Computed properties of Al3AsSe2S (Cm)

This crystal was modelled from Tl3AsSe3 (R3m) by replacing 33.3% of the Se by S in an ordered pattern, then replacing Tl by Al.

Method
PBEsol: plane-wave DFT (VASP), gave the structure

Computing times, on virtual CPUs of a shared server
Method | k-points | One run
PBEsol (VASP) | 6×6×6 | 1.9 min on 1 CPU
One run is the wall time to compute the 7-atom cell from scratch, at fixed geometry with those k-points, plus any analysis of its bands, orbitals and charges, which differs between methods.

The cell's proportions changed by 47% as it relaxed. A machine-learned potential finds that this structure, once disturbed, distorts and gains at least 255 meV per atom. The density of states is a broadened average over interpolated bands, and can be 20% or more from the value at the Fermi level itself. The formation energy's elemental references include the S8 molecule.

Structure
Monoclinic, Cm (No. 8), with a = 7.593 Å, b = 7.639 Å, c = 5.118 Å, β = 102.1°
As 2a (0.734, 0, 0.712)
S 2a (0.757, 0, 0.214)
Se 4b (0.491, 0.253, 0.736)
Al 4b (0.274, 0.177, 0.129), 2a (0.068, 0, 0.433)

Properties
Method | Formation energy (eV/atom) | Volume per atom (Å³) | Density of states at E_F (states/eV per atom)
PBEsol | −0.089 | 20.73 | 0.41

It has no band gap in PBEsol. The machine-learned potential SevenNet-0 has no result, as it relaxes the crystal to another structure.